Computed properties of PdTa2P3F3 (Cm)

The starting structure is that of Ta2PdS6 (C2/m), with S replaced by equal parts of P and F in one ordered arrangement.

Method
PBE+D3(BJ): plane-wave DFT, gave the structure
r2SCAN+rVV10: meta-GGA DFT, relaxed for itself

Computing times, on virtual CPUs of a shared Intel Xeon (Granite Rapids) server
Method | k-points | One run
PBE+D3(BJ) | 13×13×4 | 3.1 min on 2 CPUs
r2SCAN+rVV10 | 13×13×4 | 3.1 min on 2 CPUs
One run is the wall time to compute the 9-atom cell from scratch, at fixed geometry with those k-points, plus any analysis of its bands, orbitals and charges, which differs between methods.

A machine-learned potential finds that this structure, once disturbed, distorts and gains at least 66 meV per atom. The formation energy's elemental references include orthorhombic P.

Structure
{"space_group": "Cm (No. 8)", "abc_angstrom": [12.359, 2.745, 9.328], "angles": [90, 114.79, 90], "sites": [["F", "2a", 0.0152, 0, 0.3305], ["F", "2a", 0.6822, 0, 0.5662], ["F", "2a", 0.7818, 0, 0.8485], ["P", "2a", 0.3141, 0, 0.4118], ["P", "2a", 0.0012, 0, 0.7265], ["P", "2a", 0.2345, 0, 0.1422], ["Pd", "2a", 0.0252, 0, 0.9902], ["Ta", "2a", 0.6204, 0, 0.2787], ["Ta", "2a", 0.3253, 0, 0.7055]]}

Properties
Property | PBE+D3(BJ) | r2SCAN+rVV10
Band gap (eV) | 0.32 | 0.35
Formation energy (eV/atom) | −1.126 | −1.286
Volume per atom (Å³) | 15.96 | 16.04

In PBE+D3(BJ) the gap is nearly direct; the valence edge is mainly Ta d; the conduction edge is mainly Pd d and Ta d.